Crystal record: HgPbSe2 (P3m1)

HgPbSe2 was built from HgZnSe2 (P3m1; itself made from ZnSe by substitution) by replacing Zn by Pb.

How was it computed?
Structure relaxed by PBEsol in the program GPAW. Also run on that structure: the hybrid PBE0 (VASP). Relaxed separately: the machine-learned potential PET-OMat-S.

Computing times, on virtual CPUs of a shared server
Method | k-points | One run
PBEsol (GPAW) | 8×8×4 | 50 s on 2 CPUs
LAK (VASP) | 8×8×4 | not given
PBE0 (VASP) | 4×4×2 | not given
PET-OMat-S | n/a | under 1 s on 1 CPU
One run is the wall time to compute the 4-atom cell from scratch, at fixed geometry with those k-points, plus any analysis of its bands, orbitals and charges, which differs between methods.

A machine-learned potential finds that this structure, once disturbed, distorts and gains at least 42 meV per atom. The PBE0 k-mesh misses a band edge, which was reached by a step of 0.20 eV along the PBEsol bands. Spin-orbit coupling is left out of the properties listed below, though the crystal holds Hg and Pb. In PBEsol, the valence edge lies off the points of symmetry and was only roughly located, which at times puts the hole mass 10% or more off.

Where are the atoms?
The crystal is trigonal (P3m1). Its primitive cell in JSON:
{"lattice_angstrom": [[4.3468, 0.0, 0.0], [-2.1734, 3.7645, 0.0], [0.0, 0.0, 8.1459]], "species": ["Pb", "Se", "Se", "Hg"], "fractional": [[0.6667, 0.3333, 0.5083], [0.3333, 0.6667, 0.3385], [0.6667, 0.3333, 0.901], [0.3333, 0.6667, 0.0022]]}

What does the calculation predict?
Property | Method and value
Band gap (eV) | PBEsol gives 0.39, PBE0 gives 1.70
Formation energy (eV/atom) | PBEsol gives −0.232, PET-OMat-S gives −0.281
Volume per atom (Å³) | PBEsol gives 33.32, PET-OMat-S gives 35.53
Harmonic-mean electron mass (m_e) | PBEsol gives 0.135
Harmonic-mean hole mass (m_e) | PBEsol gives 0.51
Highest TO phonon at Γ (cm⁻¹) | PBEsol gives 170, PET-OMat-S gives 153

In PBEsol the gap is indirect; the valence edge is mainly Se p; the conduction edge is mainly Hg s and Se p.

What is known of its stability?
At 0 K, PBEsol finds no imaginary vibration at the zone centre, though PBEsol in the program VASP finds a vibration that is very soft or unstable.